Relaxed structures: Fe2B

The amount of Ga in Fe2B was varied, by putting it in place of one B atom in cells of 48, 24 and 12 atoms. In each cell the atoms and the lattice relaxed.

Fe2B (I4/mcm), spin-polarized, relaxed in BEEF-vdW (VASP):
{"group": "I4/mcm", "cell": {"a": 5.074, "c": 4.246}, "sites": [["B", "4a", 0, 0, 0.25], ["Fe", "8h", 0.1667, 0.3333, 0.5]]}

Ga substituting for B in Fe2B (I4/mcm), 6.25% Ga, spin-polarized, relaxed in PBEsol (our DFT code):
{"group": "I422", "cell": {"a": 10.062, "c": 8.389}, "sites": [["B", "2b", 0, 0, 0.5], ["B", "4c", 0, 0.5, 0], ["B", "4d", 0, 0.5, 0.25], ["B", "4e", 0, 0, 0.2632], ["B", "8g", 0.2496, 0.2496, 0.5], ["B", "8j", 0.2483, 0.2517, 0.75], ["Fe", "16k", 0.0819, 0.3334, 0.3752], ["Fe", "16k", 0.0827, 0.1677, 0.6233], ["Fe", "16k", 0.0832, 0.334, 0.8753], ["Fe", "16k", 0.0875, 0.1776, 0.1336], ["Ga", "2a", 0, 0, 0]]}

Ga substituting for B in Fe2B (I4/mcm), 6.25% Ga, spin-polarized, relaxed in BEEF-vdW (VASP):
{"group": "I422", "cell": {"a": 10.253, "c": 8.549}, "sites": [["B", "2b", 0, 0, 0.5], ["B", "4c", 0, 0.5, 0], ["B", "4d", 0, 0.5, 0.25], ["B", "4e", 0, 0, 0.2643], ["B", "8g", 0.2495, 0.2495, 0.5], ["B", "8j", 0.248, 0.252, 0.75], ["Fe", "16k", 0.0827, 0.3337, 0.3752], ["Fe", "16k", 0.0834, 0.1672, 0.6232], ["Fe", "16k", 0.0837, 0.3344, 0.8755], ["Fe", "16k", 0.0884, 0.1772, 0.1334], ["Ga", "2a", 0, 0, 0]]}

Ga substituting for B in Fe2B (I4/mcm), 12.5% Ga, spin-polarized, relaxed in PBEsol (our DFT code):
{"group": "I422", "cell": {"a": 7.186, "c": 8.441}, "sites": [["B", "2a", 0, 0, 0], ["B", "4c", 0, 0.5, 0], ["B", "4d", 0, 0.5, 0.25], ["B", "4e", 0, 0, 0.2358], ["Fe", "16k", 0.086, 0.2499, 0.8766], ["Fe", "16k", 0.0873, 0.2641, 0.3676], ["Ga", "2b", 0, 0, 0.5]]}

Ga substituting for B in Fe2B (I4/mcm), 12.5% Ga, spin-polarized, relaxed in BEEF-vdW (VASP):
{"group": "I422", "cell": {"a": 7.332, "c": 8.594}, "sites": [["B", "2a", 0, 0, 0], ["B", "4c", 0, 0.5, 0], ["B", "4d", 0, 0.5, 0.25], ["B", "4e", 0, 0, 0.2338], ["Fe", "16k", 0.0853, 0.2646, 0.3676], ["Fe", "16k", 0.086, 0.2509, 0.8769], ["Ga", "2b", 0, 0, 0.5]]}

Ga substituting for B in Fe2B (I4/mcm), 25% Ga, spin-polarized, relaxed in PBEsol (our DFT code):
{"group": "P422", "cell": {"a": 5.165, "c": 4.307}, "sites": [["B", "1b", 0, 0, 0.5], ["B", "1c", 0.5, 0.5, 0], ["B", "1d", 0.5, 0.5, 0.5], ["Fe", "8p", 0.1761, 0.3528, 0.2623], ["Ga", "1a", 0, 0, 0]]}

Ga substituting for B in Fe2B (I4/mcm), 25% Ga, spin-polarized, relaxed in BEEF-vdW (VASP):
{"group": "P422", "cell": {"a": 5.27, "c": 4.387}, "sites": [["B", "1b", 0, 0, 0.5], ["B", "1c", 0.5, 0.5, 0], ["B", "1d", 0.5, 0.5, 0.5], ["Fe", "8p", 0.178, 0.3543, 0.2606], ["Ga", "1a", 0, 0, 0]]}

Ga substituting for B in Fe2B (I4/mcm), 25% Ga, spin-polarized, relaxed in LDA (Quantum ESPRESSO):
{"group": "P422", "cell": {"a": 5.099, "c": 4.251}, "sites": [["B", "1b", 0, 0, 0.5], ["B", "1c", 0.5, 0.5, 0], ["B", "1d", 0.5, 0.5, 0.5], ["Fe", "8p", 0.1744, 0.3531, 0.2631], ["Ga", "1a", 0, 0, 0]]}

Ga substituting for B in Fe2B (I4/mcm), 25% Ga, spin-polarized, relaxed in HSE06 (our DFT code) (doubtful):
{"group": "P422", "cell": {"a": 5.422, "c": 4.301}, "sites": [["B", "1b", 0, 0, 0.5], ["B", "1c", 0.5, 0.5, 0], ["B", "1d", 0.5, 0.5, 0.5], ["Fe", "8p", 0.1792, 0.3534, 0.2594], ["Ga", "1a", 0, 0, 0]]}
